Computed properties of Cd2Hf3O8 (C2/m)

This crystal was built from Ca2Sn3O8 (C2/m) by replacing Ca by Cd, then replacing Sn by Hf.

How was it computed?
VASP relaxed the cell in r2SCAN, with PBE PAW potentials (O, Cd, Hf_pv), a 520 eV cutoff, Gaussian smearing of 0.1 eV. That geometry also served for the hybrid HSE06 (VASP). A copy was also relaxed with PBEsol (VASP).

Computing times, on virtual CPUs of a shared Intel Xeon server
Method | k-points | One run
r2SCAN (VASP) | 6×6×6 | 3.6 min on 4 CPUs
PBEsol (VASP) | 6×6×6 | 3.5 min on 2 CPUs
TPSS (VASP) | 6×6×6 | 8.9 min on 2 CPUs
SCAN+rVV10 (VASP) | 6×6×6 | 7.1 min on 2 CPUs
HSE06 (VASP) | 3×3×3 | 12 min on 16 CPUs
One run is the wall time to compute the 13-atom cell from scratch, at fixed geometry with those k-points, plus any analysis of its bands, orbitals and charges, which differs between methods. Semilocal runs correct the energies, forces and stresses of HSE06 (VASP) for a coarse k-mesh, and a single run's time leaves them out.

The HSE06 k-mesh is coarse, which can put its gap about 0.05 eV off.

Where are the atoms?
The crystal is monoclinic (C2/m). Its primitive cell in fractional coordinates:
a, b, c = 6.247, 6.247, 5.45 Å; α, β, γ = 103.02°, 103.02°, 61.41°
O 0.0967 0.0967 0.3812
O 0.9033 0.9033 0.6188
O 0.3976 0.3976 0.592
O 0.6024 0.6024 0.408
O 0.8885 0.3341 0.8744
O 0.1115 0.6659 0.1256
O 0.6659 0.1115 0.1256
O 0.3341 0.8885 0.8744
Cd 0.2903 0.2903 0.8858
Cd 0.7097 0.7097 0.1142
Hf 0 0 0
Hf 0.7412 0.2588 0.5
Hf 0.2588 0.7412 0.5

Hf has 6 O at 2.03 to 2.14 Å; Cd has 5 O at 2.20 to 2.38 Å.

What does the calculation predict?
Method | Band gap (eV) | Formation energy (eV/atom) | Volume per atom (Å³) | Harmonic-mean electron mass (m_e)
r2SCAN | 3.66 | −3.018 | 13.87 | 0.424
HSE06 | 4.71 | n/a | n/a | n/a
PBEsol | 3.06 | −2.788 | 13.77 | 0.402

In r2SCAN the gap is indirect; the valence edge is mainly O p; the conduction edge is mainly Cd s and O s.

What is known of its stability?
At 0 K, the machine-learned potential PET-OMat-S finds no imaginary vibration at the zone centre.